Relaxed structures: K4ZnP2

Biaxial strain was applied to K4ZnP2 in the (0001) plane. Positive strain is tensile. The atoms and the rest of the lattice relaxed, so that the only stress is the imposed one.

K4ZnP2 (R-3m), relaxed in revPBE (SIESTA):
{"group": "R-3m", "cell": {"a": 5.688, "c": 26.646}, "sites": [["K", "6c", 0, 0, 0.2084], ["K", "6c", 0, 0, 0.3844], ["P", "6c", 0, 0, 0.0843], ["Zn", "3a", 0, 0, 0]]}

K4ZnP2 (R-3m), -0.5% biaxial strain in the (0001) plane, relaxed in PBE (GPAW):
{"group": "R-3m", "cell": {"a": 5.629, "c": 26.313}, "sites": [["K", "6c", 0, 0, 0.2083], ["K", "6c", 0, 0, 0.3854], ["P", "6c", 0, 0, 0.0845], ["Zn", "3a", 0, 0, 0]]}

K4ZnP2 (R-3m), -0.5% biaxial strain in the (0001) plane, relaxed in revPBE (SIESTA):
{"group": "R-3m", "cell": {"a": 5.661, "c": 26.694}, "sites": [["K", "6c", 0, 0, 0.2083], ["K", "6c", 0, 0, 0.3841], ["P", "6c", 0, 0, 0.0841], ["Zn", "3a", 0, 0, 0]]}

K4ZnP2 (R-3m), +0.5% biaxial strain in the (0001) plane, relaxed in PBE (GPAW):
{"group": "R-3m", "cell": {"a": 5.685, "c": 26.221}, "sites": [["K", "6c", 0, 0, 0.2086], ["K", "6c", 0, 0, 0.3862], ["P", "6c", 0, 0, 0.0848], ["Zn", "3a", 0, 0, 0]]}

K4ZnP2 (R-3m), +0.5% biaxial strain in the (0001) plane, relaxed in revPBE (SIESTA):
{"group": "R-3m", "cell": {"a": 5.718, "c": 26.593}, "sites": [["K", "6c", 0, 0, 0.2085], ["K", "6c", 0, 0, 0.3846], ["P", "6c", 0, 0, 0.0844], ["Zn", "3a", 0, 0, 0]]}

K4ZnP2 (R-3m), +1% biaxial strain in the (0001) plane, relaxed in PBE (GPAW):
{"group": "R-3m", "cell": {"a": 5.713, "c": 26.177}, "sites": [["K", "6c", 0, 0, 0.2087], ["K", "6c", 0, 0, 0.3866], ["P", "6c", 0, 0, 0.085], ["Zn", "3a", 0, 0, 0]]}

K4ZnP2 (R-3m), +1% biaxial strain in the (0001) plane, relaxed in revPBE (SIESTA):
{"group": "R-3m", "cell": {"a": 5.746, "c": 26.539}, "sites": [["K", "6c", 0, 0, 0.2087], ["K", "6c", 0, 0, 0.3849], ["P", "6c", 0, 0, 0.0846], ["Zn", "3a", 0, 0, 0]]}

K4ZnP2 (R-3m), +1% biaxial strain in the (0001) plane, other dimensions held, relaxed in PBE (GPAW):
{"group": "R-3m", "cell": {"a": 5.713, "c": 26.267}, "sites": [["K", "6c", 0, 0, 0.2086], ["K", "6c", 0, 0, 0.3864], ["P", "6c", 0, 0, 0.0847], ["Zn", "3a", 0, 0, 0]]}

K4ZnP2 (R-3m), +1% biaxial strain in the (0001) plane, other dimensions held, relaxed in revPBE (SIESTA):
{"group": "R-3m", "cell": {"a": 5.746, "c": 26.637}, "sites": [["K", "6c", 0, 0, 0.2086], ["K", "6c", 0, 0, 0.3847], ["P", "6c", 0, 0, 0.0844], ["Zn", "3a", 0, 0, 0]]}
